Relaxed structures: HfZrNbN3

Biaxial strain was applied to HfZrNbN3 in the (0001) plane. Positive strain is tensile. The atoms and the rest of the lattice relaxed, so that the only stress is the imposed one.

HfZrNbN3 (P3m1), relaxed in r2SCAN (VASP):
{"group": "P3m1", "cell": {"a": 3.192, "c": 7.77}, "sites": [["Hf", "1c", "2/3", "1/3", 0.6602], ["N", "1a", 0, 0, 0.5031], ["N", "1b", "1/3", "2/3", 0.8259], ["N", "1c", "2/3", "1/3", 0.1717], ["Nb", "1b", "1/3", "2/3", 0.3326], ["Zr", "1a", 0, 0, 0.0065]]}

HfZrNbN3 (P3m1), relaxed in PBEsol (VASP):
{"group": "P3m1", "cell": {"a": 3.169, "c": 7.723}, "sites": [["Hf", "1c", "2/3", "1/3", 0.6608], ["N", "1a", 0, 0, 0.5001], ["N", "1b", "1/3", "2/3", 0.8269], ["N", "1c", "2/3", "1/3", 0.1735], ["Nb", "1b", "1/3", "2/3", 0.333], ["Zr", "1a", 0, 0, 0.0056]]}

HfZrNbN3 (P3m1), +0.8% biaxial strain in the (0001) plane, relaxed in r2SCAN (VASP):
{"group": "P3m1", "cell": {"a": 3.217, "c": 7.714}, "sites": [["Hf", "1c", "2/3", "1/3", 0.6596], ["N", "1a", 0, 0, 0.5032], ["N", "1b", "1/3", "2/3", 0.8261], ["N", "1c", "2/3", "1/3", 0.1715], ["Nb", "1b", "1/3", "2/3", 0.3324], ["Zr", "1a", 0, 0, 0.0072]]}

HfZrNbN3 (P3m1), +0.8% biaxial strain in the (0001) plane, relaxed in PBEsol (VASP):
{"group": "P3m1", "cell": {"a": 3.194, "c": 7.667}, "sites": [["Hf", "1c", "2/3", "1/3", 0.6604], ["N", "1a", 0, 0, 0.5002], ["N", "1b", "1/3", "2/3", 0.8271], ["N", "1c", "2/3", "1/3", 0.1733], ["Nb", "1b", "1/3", "2/3", 0.3328], ["Zr", "1a", 0, 0, 0.0062]]}

HfZrNbN3 (P3m1), +1.6% biaxial strain in the (0001) plane, relaxed in r2SCAN (VASP):
{"group": "P3m1", "cell": {"a": 3.243, "c": 7.658}, "sites": [["Hf", "1c", "2/3", "1/3", 0.659], ["N", "1a", 0, 0, 0.5033], ["N", "1b", "1/3", "2/3", 0.8263], ["N", "1c", "2/3", "1/3", 0.1712], ["Nb", "1b", "1/3", "2/3", 0.3322], ["Zr", "1a", 0, 0, 0.0081]]}

HfZrNbN3 (P3m1), +1.6% biaxial strain in the (0001) plane, relaxed in PBEsol (VASP):
{"group": "P3m1", "cell": {"a": 3.219, "c": 7.611}, "sites": [["Hf", "1c", "2/3", "1/3", 0.6599], ["N", "1a", 0, 0, 0.5003], ["N", "1b", "1/3", "2/3", 0.8272], ["N", "1c", "2/3", "1/3", 0.1731], ["Nb", "1b", "1/3", "2/3", 0.3327], ["Zr", "1a", 0, 0, 0.0068]]}

HfZrNbN3 (P3m1), +2.4% biaxial strain in the (0001) plane, relaxed in r2SCAN (VASP):
{"group": "P3m1", "cell": {"a": 3.269, "c": 7.604}, "sites": [["Hf", "1c", "2/3", "1/3", 0.6582], ["N", "1a", 0, 0, 0.5036], ["N", "1b", "1/3", "2/3", 0.8264], ["N", "1c", "2/3", "1/3", 0.1709], ["Nb", "1b", "1/3", "2/3", 0.3319], ["Zr", "1a", 0, 0, 0.0091]]}

HfZrNbN3 (P3m1), +2.4% biaxial strain in the (0001) plane, relaxed in PBEsol (VASP):
{"group": "P3m1", "cell": {"a": 3.245, "c": 7.555}, "sites": [["Hf", "1c", "2/3", "1/3", 0.6594], ["N", "1a", 0, 0, 0.5004], ["N", "1b", "1/3", "2/3", 0.8273], ["N", "1c", "2/3", "1/3", 0.1729], ["Nb", "1b", "1/3", "2/3", 0.3325], ["Zr", "1a", 0, 0, 0.0074]]}

HfZrNbN3 (P3m1), +2.4% biaxial strain in the (0001) plane, other dimensions held, relaxed in r2SCAN (VASP):
{"group": "P3m1", "cell": {"a": 3.269, "c": 7.771}, "sites": [["Hf", "1c", "2/3", "1/3", 0.6587], ["N", "1a", 0, 0, 0.5043], ["N", "1b", "1/3", "2/3", 0.8258], ["N", "1c", "2/3", "1/3", 0.1709], ["Nb", "1b", "1/3", "2/3", 0.3318], ["Zr", "1a", 0, 0, 0.0086]]}

HfZrNbN3 (P3m1), +2.4% biaxial strain in the (0001) plane, other dimensions held, relaxed in PBEsol (VASP):
{"group": "P3m1", "cell": {"a": 3.245, "c": 7.723}, "sites": [["Hf", "1c", "2/3", "1/3", 0.6597], ["N", "1a", 0, 0, 0.5008], ["N", "1b", "1/3", "2/3", 0.8268], ["N", "1c", "2/3", "1/3", 0.1731], ["Nb", "1b", "1/3", "2/3", 0.3324], ["Zr", "1a", 0, 0, 0.0072]]}
